Relaxed structures: CdHg5SeTe5

In CdHg5SeTe5, one Te atom in 10 (site 1 of 5) was replaced by Cl or I. All runs used one cell of 24 atoms, in which the atoms and the lattice relaxed.

CdHg5SeTe5 (P1), relaxed in r2SCAN (our DFT code):
24
Lattice="-2.6593 4.5998 7.5181 2.6596 4.5988 -7.5174 -9.2997 -2.3005 -7.515" pbc="T T T"
Hg -7.934 0 -11.189
Hg -7.934 4.599 -11.189
Se -7.545 2.299 -9.727
Hg -5.027 2.298 -8.8
Hg -9.195 2.298 -7.582
Te -4.418 4.598 -7.243
Cd -1.736 4.599 -6.253
Te -8.847 -0.001 -5.943
Te -8.846 4.598 -5.942
Hg -6.164 0 -5.04
Hg -6.164 4.599 -5.04
Te -1.314 2.299 -4.653
Te -1.314 6.898 -4.653
Te -5.811 2.299 -3.431
Te -5.81 6.898 -3.43
Hg -3.16 2.3 -2.484
Hg -3.16 6.899 -2.484
Se -10.204 2.299 -2.21
Hg -7.686 2.299 -1.282
Te -2.613 0 -0.929
Te -2.613 4.599 -0.929
Hg -11.854 2.299 -0.064
Te -7.077 4.598 0.275
Cd -4.395 4.599 1.265

CdHg5SeTe5 (P1), relaxed in optB88-vdW (SIESTA):
24
Lattice="-2.6821 4.6525 7.5769 2.6814 4.6493 -7.5752 -9.3914 -2.3262 -7.5784" pbc="T T T"
Hg -8.022 -0.005 -11.3
Hg -8.023 4.646 -11.299
Se -7.637 2.321 -9.827
Hg -5.091 2.321 -8.892
Te 0.052 4.654 -8.488
Hg -9.275 2.322 -7.636
Te -4.463 4.647 -7.328
Cd -1.77 4.653 -6.295
Te -8.917 -0.003 -5.99
Te -8.918 4.648 -5.989
Hg -6.198 0.002 -5.083
Hg -6.199 4.653 -5.082
Te -1.346 2.326 -4.679
Te -1.346 6.977 -4.678
Te -5.861 2.326 -3.462
Te -5.862 6.977 -3.461
Hg -3.195 2.331 -2.472
Hg -3.196 6.982 -2.471
Se -10.318 2.323 -2.251
Hg -7.773 2.323 -1.315
Te -2.629 4.655 -0.912
Hg -11.957 2.324 -0.06
Te -7.145 4.648 0.248
Cd -4.452 4.654 1.281

Cl substituting for Te (site 1 of 5) in CdHg5SeTe5 (P1), 1 in 10, relaxed in r2SCAN (our DFT code):
24
Lattice="-2.6832 4.6564 7.5325 2.6865 4.6505 -7.5276 -9.2859 -2.3341 -7.4914" pbc="T T T"
Hg -7.905 0.019 -11.072
Hg -7.915 4.624 -11.03
Se -7.435 2.315 -9.722
Hg -4.926 2.367 -8.676
Cl -0.154 4.664 -8.404
Hg -9.004 2.311 -7.589
Te -4.418 4.659 -7.14
Cd -1.659 4.649 -6.371
Te -8.944 0.02 -5.911
Te -8.906 4.614 -5.915
Hg -6.209 0.012 -5.107
Hg -6.232 4.665 -4.922
Te -1.276 2.334 -4.711
Te -5.854 2.278 -3.42
Te -5.86 7.041 -3.408
Hg -3.202 2.672 -2.687
Hg -3.212 6.616 -2.72
Se -10.213 2.324 -2.2
Hg -7.682 2.25 -1.229
Te -2.569 4.662 -0.823
Hg -11.443 2.326 0.138
Te -7.121 4.62 0.255
Cd -4.497 4.649 1.303
Te -3.954 2.307 2.816

Cl substituting for Te (site 1 of 5) in CdHg5SeTe5 (P1), 1 in 10, relaxed in PBEsol (our DFT code):
24
Lattice="-2.6544 4.5829 7.4418 2.6639 4.5909 -7.4433 -9.2452 -2.3019 -7.4194" pbc="T T T"
Hg -7.889 0.017 -10.988
Hg -7.896 4.553 -10.958
Se -7.411 2.283 -9.627
Hg -4.928 2.329 -8.605
Cl -0.198 4.589 -8.366
Hg -9.012 2.296 -7.539
Te -4.399 4.601 -7.082
Cd -1.677 4.576 -6.316
Te -8.884 0.038 -5.85
Te -8.829 4.544 -5.843
Hg -6.178 0.013 -5.048
Hg -6.172 4.586 -4.884
Te -1.267 2.307 -4.657
Te -1.266 6.849 -4.661
Te -5.803 2.244 -3.374
Te -5.817 6.936 -3.378
Hg -3.187 6.581 -2.656
Hg -3.162 2.561 -2.606
Se -10.151 2.283 -2.204
Hg -7.649 2.234 -1.242
Te -2.556 4.604 -0.806
Hg -11.372 2.287 0.116
Te -7.062 4.554 0.251
Cd -4.462 4.576 1.291

Cl substituting for Te (site 1 of 5) in CdHg5SeTe5 (P1), 1 in 10, relaxed in optB88-vdW (SIESTA):
24
Lattice="-2.6974 4.6691 7.5612 2.6927 4.6776 -7.5681 -9.3208 -2.3266 -7.5234" pbc="T T T"
Hg -7.944 0.014 -11.246
Hg -7.952 4.669 -11.161
Se -7.484 2.332 -9.831
Hg -4.998 2.389 -8.702
Hg -9.051 2.363 -7.658
Te -4.408 4.703 -7.177
Cd -1.605 4.674 -6.473
Te -8.967 0.051 -5.963
Te -8.854 4.659 -5.95
Hg -6.205 0.025 -5.159
Hg -6.155 4.733 -4.874
Te -1.337 2.392 -4.699
Te -1.304 6.98 -4.743
Te -5.851 2.282 -3.418
Te -5.86 7.145 -3.379
Hg -3.181 6.751 -2.602
Hg -3.179 2.546 -2.482
Se -10.362 2.353 -2.244
Hg -7.822 2.196 -1.32
Cl -2.634 0 -0.965
Te -2.594 4.708 -0.736
Hg -11.728 2.345 0.078
Te -7.168 4.594 0.181
Cd -4.577 4.695 1.371

I substituting for Te (site 1 of 5) in CdHg5SeTe5 (P1), 1 in 10, relaxed in r2SCAN (our DFT code):
24
Lattice="-2.6817 4.6655 7.5699 2.6896 4.6687 -7.569 -9.3102 -2.3425 -7.5372" pbc="T T T"
Hg -7.906 0.023 -11.111
Hg -7.913 4.642 -11.106
Se -7.469 2.33 -9.769
Hg -4.933 2.359 -8.764
Hg -9.042 2.315 -7.628
Te -4.468 4.67 -7.213
Cd -1.79 4.659 -6.248
Te -8.959 4.634 -5.966
Te -8.938 0.025 -5.94
Hg -6.208 0.007 -5.099
Hg -6.288 4.658 -5.008
Te -1.276 2.316 -4.718
Te -5.875 2.309 -3.459
Te -5.885 7.019 -3.466
Hg -3.219 2.682 -2.72
Hg -3.231 6.642 -2.733
Se -10.201 2.325 -2.217
Hg -7.662 2.291 -1.236
I -2.693 -0.006 -0.971
Te -2.586 4.667 -0.852
Hg -11.439 2.338 0.125
Te -7.141 4.648 0.269
Cd -4.503 4.655 1.286
Te -3.963 2.33 2.851

I substituting for Te (site 1 of 5) in CdHg5SeTe5 (P1), 1 in 10, relaxed in PBEsol (our DFT code):
24
Lattice="-2.6543 4.604 7.4946 2.6655 4.5926 -7.4836 -9.2485 -2.3195 -7.4691" pbc="T T T"
Hg -7.864 0.007 -11.036
Hg -7.86 4.556 -11.022
Se -7.43 2.277 -9.669
Hg -4.922 2.304 -8.691
Hg -9.031 2.286 -7.566
Te -4.424 4.594 -7.159
Cd -1.792 4.583 -6.174
Te -8.868 0.018 -5.883
Te -8.861 4.55 -5.884
Hg -6.172 0 -5.045
Hg -6.199 4.583 -4.97
Te -1.259 2.271 -4.665
Te -5.819 2.266 -3.413
Te -5.826 6.906 -3.416
Hg -3.177 2.583 -2.656
Hg -3.186 6.604 -2.662
Se -10.141 2.282 -2.201
Hg -7.63 2.273 -1.249
I -2.64 -0.015 -0.949
Te -2.57 4.596 -0.829
Hg -11.445 2.296 0.09
Te -7.081 4.573 0.276
Cd -4.467 4.587 1.274
Te -3.919 2.296 2.825

I substituting for Te (site 1 of 5) in CdHg5SeTe5 (P1), 1 in 10, relaxed in optB88-vdW (SIESTA):
24
Lattice="-2.701 4.7003 7.6289 2.7101 4.7028 -7.6273 -9.3837 -2.3615 -7.5972" pbc="T T T"
Hg -7.958 0.025 -11.239
Hg -7.963 4.667 -11.242
Se -7.542 2.35 -9.855
Hg -4.979 2.386 -8.862
Hg -9.14 2.341 -7.685
Te -4.505 4.71 -7.287
Cd -1.812 4.691 -6.295
Te -8.982 0.03 -5.986
Te -9.003 4.674 -6.01
Hg -6.23 0 -5.121
Hg -6.303 4.69 -5.039
Te -1.287 2.33 -4.75
Te -5.89 2.323 -3.475
Te -5.891 7.067 -3.482
Hg -3.2 2.657 -2.654
Hg -3.201 6.728 -2.673
Se -10.324 2.339 -2.27
Hg -7.769 2.291 -1.299
I -2.649 -0.01 -0.996
Te -2.613 4.7 -0.783
Hg -11.622 2.362 0.089
Te -7.239 4.669 0.227
Cd -4.616 4.692 1.318
Te -3.989 2.35 2.872
